Crystal record: AlGaSe2 (Cm)

This crystal was derived from GaTe (C2/m) by replacing 50% of the Ga by Al in an ordered pattern, then replacing Te by Se.

Method
Structure relaxed by r2SCAN+D3(BJ) in our DFT code. Relaxed separately: the hybrid HSE06+D3(BJ) (our DFT code), rVV10 (our DFT code) and the machine-learned potential PET-OMat-S+D3(BJ).

Computing times, on virtual CPUs of a shared AMD EPYC server
Method | k-points | One run
r2SCAN+D3(BJ) (our DFT code) | 6×6×3 | 3 min on 1 CPU
rVV10 (our DFT code) | 6×6×3 | 93 s on 1 CPU
r2SCAN+rVV10 (VASP) | 6×6×3 | not given
DD-PBE0 (VASP) | 3×3×2 | not given
HSE06+D3(BJ) (our DFT code) | 4×4×2 | 1.9 min on 2 CPUs
PET-OMat-S+D3(BJ) | n/a | under 1 s on 1 CPU
One run is the wall time to compute the 12-atom cell from scratch, at fixed geometry with those k-points, plus any analysis of its bands, orbitals and charges, which differs between methods. One run of DD-PBE0 (VASP) leaves out the run for its permittivity. Semilocal runs correct the energies, forces and stresses of HSE06+D3(BJ) (our DFT code) for a coarse k-mesh, and a single run's time leaves them out.

HSE06+D3(BJ) (our DFT code): In tests on layered crystals, this functional made a layer's own lattice about 1% too small, and put the layers about 3% too close. The HSE06+D3(BJ) k-mesh is coarse, which can put its gap about 0.05 eV off.

Structure
Monoclinic, Cm (No. 8), with a = 16.728 Å, b = 3.762 Å, c = 9.900 Å, β = 105.8°
Al 2a (0.9311, 0, 0.905), 2a (0.7514, 0, 0.293), 2a (0.2482, 0, 0.707)
Ga 2a (0.0656, 0, 0.089), 2a (0.6447, 0, 0.421), 2a (0.3546, 0, 0.578)
Se 2a (0.9521, 0, 0.672), 2a (0.0488, 0, 0.331), 2a (0.6545, 0, 0.678), 2a (0.3465, 0, 0.325), 2a (0.6581, 0, 0.060), 2a (0.3445, 0, 0.942)

Properties
Property | r2SCAN+D3(BJ) | HSE06+D3(BJ) | rVV10 | PET-OMat-S+D3(BJ)
Band gap (eV) | 2.09 | 2.34 | 1.22 | n/a
Formation energy (eV/atom) | −0.745 | −0.722 | −0.638 | −0.603
Volume per atom (Å³) | 24.98 | 23.75 | 25.72 | 24.67
Bulk modulus (GPa) | n/a | 33 | 28 | 25
Harmonic-mean electron mass (m_e) | n/a | n/a | 0.236 | n/a
Harmonic-mean hole mass (m_e) | 0.80 | 0.77 | 0.95 | n/a
Shear modulus (GPa) | n/a | 19 | 16 | 15

In r2SCAN+D3(BJ) the valence edge is mainly Se p.

Stability
At 0 K, r2SCAN+D3(BJ) finds no imaginary vibration at the zone centre.